Fe3CuO (Pm-3m)

This crystal was modelled from Ni3CuO (Pm-3m) by replacing Ni by Fe.

How was it computed?
PBEsol: plane-wave DFT (VASP), gave the structure
PET-OMat-S: machine-learned potential, relaxed for itself
r2SCAN: meta-GGA DFT (VASP), relaxed for itself

Computing times, on virtual CPUs of a shared Intel Xeon server
Method | k-points | One run
PBEsol (VASP) | 9×9×9 | not given
r2SCAN (VASP) | 9×9×9 | not given
PET-OMat-S | n/a | under 1 s on 1 CPU
PBEsol+DMFT (w2dynamics) | 18×18×18 | 6.5 min on 8 CPUs
One run is the wall time to compute the 5-atom cell from scratch, at fixed geometry with those k-points, plus any analysis of its bands, orbitals and charges, which differs between methods. DMFT's k-points and times are for primitive cells, which can have fewer atoms, and one run covers its bands and all the iterations of its loop.

A machine-learned potential finds that this structure, once disturbed, distorts and gains at least 36 meV per atom. Bulk Fe3CuO was computed with parallel spins. At its relaxed geometry under PBEsol, the lower of two antiparallel starts ends about 140 meV per magnetic atom higher, and no other order was tried.

Where are the atoms?
The crystal is cubic (Pm-3m). Its primitive cell in JSON:
{"lattice_angstrom": [[3.7586, 0.0, 0.0], [0.0, 3.7586, 0.0], [0.0, 0.0, 3.7586]], "species": ["O", "Fe", "Fe", "Fe", "Cu"], "fractional": [[0.5, 0.5, 0.5], [0.0, 0.5, 0.5], [0.5, 0.0, 0.5], [0.5, 0.5, 0.0], [0.0, 0.0, 0.0]]}

What does the calculation predict?
Property | Method and value
Formation energy (eV/atom) | PBEsol gives −0.182, r2SCAN gives −0.137
Spin moment per atom (μB) | PBEsol gives 1.36, r2SCAN gives 1.50
Volume per atom (Å³) | PBEsol gives 10.62, PET-OMat-S gives 14.10, r2SCAN gives 11.10
Bulk modulus (GPa) | PBEsol gives 201, PET-OMat-S gives 85, r2SCAN gives 118

It has no band gap in PBEsol, and the states at the Fermi level are mainly Fe d. The hybrid HSE06 in the program VASP has no result, as it failed a test of convergence. Dynamical mean-field theory (PBEsol+DMFT in w2dynamics; U = 7.2 eV and J = 0.82 eV on Fe d; a static U of 8 eV on O p) describes the paramagnet at 600 K. Such results depend on U and J, and some true Mott insulators stay metals. The paramagnet is a metal whose quasiparticles are damped, so its mass enhancement is rough. It has a mass enhancement of 4.6 and unscreened d moments of up to 1.8 μB.

What is known of its stability?
At 0 K, BEEF-vdW in the program VASP finds no imaginary vibration at the zone centre, though PET-OMat-S finds it unstable, with imaginary vibration in a supercell of 40 atoms (down to 67i cm⁻¹).